Relaxed structures: LaNbO4

In LaNbO4, one La atom in 4 was replaced by K, Cd or Ta. All runs used one cell of 24 atoms, in which the atoms and the lattice relaxed.

K substituting for La in LaNbO4 (C2/c), 1 in 4, spin-polarized, relaxed in r2SCAN:
24
Lattice="0.328 -5.7963 4.0132 0.328 5.7963 4.0132 -7.3313 0 -0.1253" pbc="T T T"
O -2.56 -0.423 0.754
Nb -4.5 1.169 0.925
O -6.441 -0.423 1.096
O -4.34 0.291 2.602
O -1.114 3.46 2.576
O -4.785 -2.306 2.739
Nb -6.194 -1.14 2.878
La -6.162 4.294 2.867
La -2.51 -1.502 2.997
O -3.887 3.49 3.124
O -0.782 0.346 3.167
O -0.226 -2.336 3.413
O -6.721 2.444 4.526
O -2.767 -3.459 4.588
O -6.108 -0.309 4.636
K -4.172 1.582 4.938
La -0.506 -4.288 5.001
Nb -0.506 0.937 5.001
O -2.236 -0.309 5.241
O -5.577 -3.459 5.289
O -1.623 2.444 5.35
O -0.231 0.346 6.835
Nb -2.15 -1.14 6.998
O -4.004 0.291 7.274

K substituting for La in LaNbO4 (C2/c), 1 in 4, spin-polarized, relaxed in PBEsol:
24
Lattice="0.3256 -5.7444 3.9989 0.3256 5.7444 3.9989 -7.2516 0 -0.1269" pbc="T T T"
O -2.552 -0.404 0.77
Nb -4.451 1.124 0.92
O -6.35 -0.404 1.071
O -4.31 0.274 2.618
O -1.098 3.425 2.559
O -4.734 -2.3 2.729
Nb -6.122 -1.108 2.862
La -6.089 4.25 2.851
La -2.487 -1.495 2.989
O -0.755 0.333 3.14
O -3.842 3.445 3.111
O -0.227 -2.319 3.408
O -6.652 2.438 4.495
O -2.737 -3.425 4.572
O -6.04 -0.297 4.639
K -4.125 1.573 4.919
La -0.499 -4.245 4.983
Nb -0.499 0.92 4.983
O -2.211 -0.297 5.2
O -5.514 -3.425 5.267
O -1.599 2.438 5.344
O -0.243 0.333 6.826
Nb -2.128 -1.108 6.976
O -3.94 0.274 7.221

K substituting for La in LaNbO4 (C2/c), 1 in 4, spin-polarized, relaxed in r2SCAN+D3(BJ):
24
Lattice="0.3272 -5.7633 4.0052 0.3272 5.7633 4.0052 -7.2999 0 -0.1262" pbc="T T T"
O -2.561 -0.415 0.758
Nb -4.481 1.156 0.922
O -6.4 -0.415 1.087
O -4.33 0.29 2.608
O -1.107 3.434 2.572
O -4.765 -2.308 2.731
Nb -6.164 -1.132 2.87
La -6.131 4.269 2.858
La -2.503 -1.495 2.992
O -3.869 3.455 3.12
O -0.768 0.343 3.156
O -0.227 -2.329 3.404
O -6.689 2.442 4.528
O -2.755 -3.43 4.582
O -6.079 -0.308 4.632
K -4.153 1.57 4.928
La -0.503 -4.262 4.991
Nb -0.503 0.931 4.991
O -2.228 -0.308 5.223
O -5.552 -3.43 5.273
O -1.618 2.442 5.328
O -0.239 0.343 6.825
Nb -2.143 -1.132 6.986
O -3.977 0.29 7.247

Cd substituting for La in LaNbO4 (C2/c), 1 in 4, spin-polarized, relaxed in r2SCAN:
24
Lattice="-0.0086 -5.7071 3.6494 -0.0086 5.7071 3.6494 -7.8339 0 0.5387" pbc="T T T"
O -2.596 -0.501 0.708
La -0.981 1.374 0.98
O -7.201 -0.501 1.79
O -4.584 0.54 2.677
O -1.196 3.212 2.728
O -5.17 -2.486 2.939
O -0.775 -2.495 2.88
La -3.006 -1.368 2.948
Nb -2.928 4.03 2.957
Nb -6.877 -1.677 3.19
O -1.312 0.482 3.241
O -4.635 3.221 3.208
O -6.502 -0.5 4.57
Nb -0.99 1.674 4.629
O -3.193 -3.2 4.68
O -2.725 2.471 4.837
Nb -4.907 -4.047 4.898
Cd -4.907 1.348 4.898
O -7.088 2.471 4.96
O -6.621 -3.2 5.117
O -3.312 -0.5 5.227
O -0.668 0.482 6.017
La -6.808 -1.368 6.849
O -5.23 0.54 7.12

Cd substituting for La in LaNbO4 (C2/c), 1 in 4, spin-polarized, relaxed in PBEsol:
24
Lattice="-0.0176 -5.6562 3.6064 -0.0176 5.6562 3.6064 -7.8183 0 0.5518" pbc="T T T"
O -2.592 -0.497 0.704
La -0.982 1.349 0.971
O -7.19 -0.497 1.789
O -4.582 0.532 2.651
O -1.173 3.168 2.725
O -0.808 -2.489 2.822
La -3.004 -1.351 2.919
Nb -2.93 3.961 2.924
O -5.135 -2.47 2.968
O -4.665 3.186 3.132
Nb -6.869 -1.695 3.176
O -1.323 0.475 3.205
O -6.508 -0.488 4.535
Nb -0.999 1.69 4.577
O -3.164 -3.16 4.66
O -2.758 2.464 4.755
Nb -4.909 -3.971 4.853
Cd -4.909 1.319 4.853
O -6.653 -3.16 5.046
O -7.059 2.464 4.951
O -3.309 -0.488 5.171
O -0.676 0.475 5.949
La -6.813 -1.351 6.787
O -5.235 0.532 7.054

Cd substituting for La in LaNbO4 (C2/c), 1 in 4, spin-polarized, relaxed in r2SCAN+D3(BJ):
24
Lattice="-0.0116 -5.6777 3.6336 -0.0116 5.6777 3.6336 -7.8197 0 0.5429" pbc="T T T"
O -2.595 -0.492 0.707
La -0.98 1.365 0.976
O -7.186 -0.492 1.789
O -4.582 0.531 2.669
O -1.19 3.19 2.731
O -5.154 -2.478 2.938
O -0.782 -2.488 2.855
La -3.003 -1.36 2.936
Nb -2.927 4.005 2.945
Nb -6.865 -1.673 3.184
O -1.311 0.47 3.229
O -4.638 3.199 3.191
O -6.494 -0.487 4.555
Nb -0.992 1.671 4.61
O -3.183 -3.177 4.676
O -2.734 2.459 4.809
Nb -4.902 -4.02 4.881
Cd -4.902 1.34 4.881
O -7.069 2.459 4.953
O -6.62 -3.177 5.087
O -3.309 -0.487 5.207
O -0.673 0.47 5.991
La -6.801 -1.36 6.827
O -5.221 0.531 7.093

Ta substituting for La in LaNbO4 (C2/c), 1 in 4, spin-polarized, relaxed in r2SCAN:
24
Lattice="0.1341 -5.5783 3.7064 0.1341 5.5783 3.7064 -7.3535 0 0.2394" pbc="T T T"
O -2.785 -0.242 0.686
La -0.886 1.371 0.957
Nb -4.562 1.316 1.076
O -6.34 -0.242 1.467
O -4.902 -2.341 2.409
O -0.5 -2.553 2.679
La -2.746 -1.403 2.883
O -4.106 0.739 2.911
O -1.137 3.025 2.94
Nb -6.375 -1.339 3.03
O -0.822 0.14 3.181
O -4.088 3.238 3.45
O -6.279 2.08 4.419
O -5.721 -0.391 4.513
O -2.891 -3.053 4.655
Nb -0.752 1.464 4.663
Ta -4.428 1.417 4.783
O -5.966 -3.053 4.91
O -3.136 -0.391 5.053
O -2.577 2.08 5.147
O -0.681 0.14 6.145
Nb -2.482 -1.339 6.535
La -6.111 -1.403 6.682
O -4.751 0.739 6.654

Ta substituting for La in LaNbO4 (C2/c), 1 in 4, spin-polarized, relaxed in PBEsol (doubtful):
24
Lattice="0.1344 -5.5063 3.6791 0.1344 5.5063 3.6791 -7.3187 0 0.2357" pbc="T T T"
O -2.783 -0.213 0.674
La -0.881 1.36 0.949
Nb -4.541 1.305 1.067
O -6.298 -0.213 1.461
O -4.861 -2.329 2.404
O -0.516 -2.582 2.63
La -2.74 -1.381 2.85
O -4.103 0.704 2.857
O -1.112 2.924 2.948
Nb -6.358 -1.333 3.038
La -6.207 4.126 2.963
O -0.823 0.128 3.203
O -4.086 3.178 3.41
O -6.27 2.083 4.419
O -5.682 -0.353 4.497
O -2.901 -3 4.647
Nb -0.747 1.462 4.628
Ta -4.406 1.411 4.746
O -5.912 -3 4.846
O -3.13 -0.353 4.996
O -2.543 2.083 5.074
O -0.671 0.128 6.053
Nb -2.454 -1.333 6.454
O -4.709 0.704 6.635

Ta substituting for La in LaNbO4 (C2/c), 1 in 4, spin-polarized, relaxed in r2SCAN+D3(BJ):
24
Lattice="0.1337 -5.5524 3.6957 0.1337 5.5524 3.6957 -7.335 0 0.2388" pbc="T T T"
O -2.79 -0.233 0.682
La -0.883 1.364 0.954
Nb -4.551 1.311 1.073
O -6.312 -0.233 1.464
O -4.887 -2.335 2.401
O -0.501 -2.55 2.669
La -2.738 -1.397 2.867
O -4.097 0.73 2.898
O -1.132 3.002 2.935
Nb -6.359 -1.334 3.029
La -6.23 4.156 2.975
O -0.813 0.13 3.166
O -4.081 3.217 3.441
O -6.267 2.077 4.403
O -5.707 -0.381 4.508
O -2.882 -3.031 4.649
Nb -0.75 1.452 4.65
Ta -4.417 1.414 4.769
O -5.952 -3.031 4.888
O -3.127 -0.381 5.03
O -2.568 2.077 5.135
O -0.686 0.13 6.133
Nb -2.475 -1.334 6.509
O -4.737 0.73 6.64
